Relaxed structures: Sr5As3

In Sr5As3, one Sr atom in 20 (3-fold site) was replaced by Ca or Ba. All runs used one cell of 32 atoms, in which the atoms and the lattice relaxed.

Ca substituting for Sr (3-fold site) in Sr5As3 (P63/mcm), 1 in 20, relaxed in r2SCAN:
32
Lattice="8.9964 0 0.0007 -4.4982 7.7674 -0.0003 0.0011 0 14.5733" pbc="T T T"
Sr 4.489 2.556 0.008
Sr -0.009 5.211 0.008
Ca 2.322 0 1.815
As 5.425 0 1.82
Sr 7.837 1.995 1.823
As 1.777 2.955 1.822
As -2.721 4.812 1.821
Sr 3.339 5.772 1.822
Sr 4.489 2.553 3.636
Sr -0.009 5.214 3.636
Sr 1.162 1.995 5.394
As -1.755 3.036 5.437
As 2.743 4.731 5.438
Sr -3.336 5.772 5.393
As 3.522 0 5.482
Sr 6.679 0 5.517
Sr 4.493 2.608 7.282
Sr -0.006 5.159 7.282
Sr 2.323 0 9.105
As 5.488 0 9.107
Sr -1.148 1.997 9.108
As 1.765 3.045 9.109
As -2.733 4.723 9.108
Sr 3.35 5.77 9.109
Sr 4.493 2.606 10.935
Sr -0.005 5.162 10.935
As 3.522 0 12.739
Sr 6.68 0 12.71
Sr 1.162 1.995 12.823
As -1.755 3.036 12.779
As 2.743 4.731 12.779
Sr -3.336 5.772 12.823

Ca substituting for Sr (3-fold site) in Sr5As3 (P63/mcm), 1 in 20, relaxed in PBEsol:
32
Lattice="8.9135 0 0.0004 -4.4567 7.6952 -0.0002 0.0006 0 14.2856" pbc="T T T"
Sr 4.448 2.538 0.008
Sr -0.009 5.157 0.008
Ca 2.303 0 1.785
As 5.376 0 1.786
Sr 7.766 1.973 1.787
As 1.76 2.935 1.786
As -2.697 4.76 1.786
Sr 3.309 5.722 1.787
Sr 4.448 2.537 3.564
Sr -0.009 5.158 3.564
Sr 1.149 1.973 5.296
As -1.742 3.012 5.333
As 2.715 4.683 5.334
Sr -3.308 5.722 5.295
As 3.493 0 5.367
Sr 6.622 0 5.391
Sr 4.453 2.58 7.138
Sr -0.004 5.115 7.138
Sr 2.296 0 8.927
As 5.43 0 8.929
Sr -1.138 1.976 8.93
As 1.749 3.018 8.929
As -2.708 4.677 8.929
Sr 3.319 5.719 8.93
Sr 4.453 2.579 10.719
Sr -0.004 5.117 10.719
As 3.493 0 12.492
Sr 6.622 0 12.468
As -1.741 3.012 12.523
As 2.716 4.683 12.523
Sr 1.149 1.973 12.559
Sr -3.308 5.722 12.559

Ca substituting for Sr (3-fold site) in Sr5As3 (P63/mcm), 1 in 20, relaxed in HSE06:
32
Lattice="8.9952 0 0.0025 -4.4976 7.7691 -0.0012 0.004 0 14.6007" pbc="T T T"
Sr 4.488 2.561 0.01
Sr -0.009 5.208 0.008
Ca 2.319 0 1.813
As 5.425 0 1.823
Sr 7.841 1.993 1.831
As 1.78 2.965 1.827
As -2.718 4.804 1.825
Sr 3.343 5.776 1.83
Sr 4.489 2.553 3.643
Sr -0.008 5.216 3.642
Sr 1.162 1.996 5.405
As -1.755 3.038 5.447
As 2.742 4.731 5.449
Sr -3.335 5.773 5.403
As 3.523 0 5.493
Sr 6.681 0 5.525
Sr 4.494 2.609 7.297
Sr -0.003 5.16 7.296
Sr 2.322 0 9.116
As 5.485 0 9.125
Sr -1.147 1.996 9.131
As 1.767 3.047 9.128
As -2.731 4.722 9.126
Sr 3.351 5.773 9.132
Sr 4.495 2.602 10.956
Sr -0.003 5.168 10.955
Sr 6.683 0 12.749
As 3.525 0 12.769
Sr 1.164 1.996 12.838
As -1.753 3.039 12.799
As 2.744 4.73 12.8
Sr -3.333 5.773 12.837

Ba substituting for Sr (3-fold site) in Sr5As3 (P63/mcm), 1 in 20, relaxed in r2SCAN:
32
Lattice="9.0255 0 -0.0032 -4.5127 7.8467 0.0016 -0.0052 0 14.6146" pbc="T T T"
Ba 2.329 0 1.838
As 5.563 0 1.83
Sr -1.165 2.038 1.817
As 1.737 3.136 1.823
As 6.25 4.71 1.821
Sr 3.348 5.808 1.816
Sr 4.515 2.649 3.667
Sr 0.003 5.198 3.669
Sr 6.701 0 5.434
As 3.522 0 5.479
As 7.255 3.068 5.499
As 2.742 4.779 5.5
Sr 1.154 2.024 5.568
Sr 5.667 5.823 5.567
Sr 4.518 2.594 7.313
Sr 0.006 5.252 7.315
Sr 2.318 0 9.145
As 5.492 0 9.138
Sr 7.856 2.018 9.125
As 1.759 3.062 9.132
As -2.754 4.785 9.133
Sr 3.344 5.829 9.127
Sr 4.516 2.605 10.952
Sr 0.004 5.242 10.954
Sr 1.152 2.024 12.714
Sr 5.664 5.823 12.713
As 3.519 0 12.781
Sr 6.699 0 12.801
As 7.252 3.068 12.769
As 2.74 4.779 12.771
Sr 4.511 2.637 14.598
Sr -0.001 5.21 14.6

Ba substituting for Sr (3-fold site) in Sr5As3 (P63/mcm), 1 in 20, relaxed in PBEsol:
32
Lattice="8.9375 0 0.0006 -4.4687 7.7694 -0.0003 0.001 0 14.3242" pbc="T T T"
Ba 2.301 0 1.789
As 5.5 0 1.79
Sr -1.147 2.012 1.795
As 1.728 3.105 1.792
As 6.196 4.665 1.792
Sr 3.321 5.757 1.795
Sr 4.472 2.608 3.593
Sr 0.004 5.162 3.593
Sr 6.64 0 5.349
As 3.492 0 5.376
Sr 1.144 2.002 5.433
As 7.185 3.04 5.385
As 2.716 4.729 5.385
Sr 5.613 5.767 5.434
Sr 4.475 2.578 7.169
Sr 0.006 5.191 7.168
Sr 2.296 0 8.953
As 5.44 0 8.952
Sr 7.786 1.995 8.955
As 1.748 3.037 8.953
As -2.72 4.733 8.953
Sr 3.317 5.774 8.954
Sr 4.475 2.576 10.737
Sr 0.007 5.193 10.737
As 3.493 0 12.53
Sr 1.144 2.002 12.467
As 7.185 3.04 12.519
As 2.717 4.729 12.519
Sr 5.613 5.767 12.467
Sr 6.641 0 12.559
Sr 4.474 2.611 14.312
Sr 0.005 5.159 14.312

Ba substituting for Sr (3-fold site) in Sr5As3 (P63/mcm), 1 in 20, relaxed in HSE06:
32
Lattice="9.0285 0 -0.0093 -4.5143 7.8427 0.0047 -0.0151 0 14.6501" pbc="T T T"
As 5.558 0 1.841
Sr -1.172 2.039 1.803
As 1.736 3.128 1.82
As 6.25 4.715 1.815
Sr 3.342 5.804 1.799
Ba 2.334 0 1.863
Sr 4.517 2.658 3.674
Sr 0.003 5.184 3.679
Sr 6.703 0 5.427
As 3.525 0 5.484
As 7.252 3.071 5.511
As 2.738 4.772 5.515
Sr 1.15 2.018 5.592
Sr 5.664 5.824 5.587
Sr 4.515 2.584 7.327
Sr 0 5.258 7.332
Sr 7.855 2.015 9.131
As 1.755 3.064 9.149
Sr 3.34 5.827 9.135
Sr 2.31 0 9.189
As 5.484 0 9.167
As -2.759 4.779 9.154
Sr 4.509 2.615 10.977
Sr -0.006 5.227 10.982
As 3.518 0 12.806
Sr 6.697 0 12.791
Sr 1.142 2.018 12.762
As 7.244 3.071 12.801
As 2.73 4.772 12.806
Sr 5.656 5.825 12.757
Sr 4.505 2.624 14.629
Sr -0.009 5.219 14.634
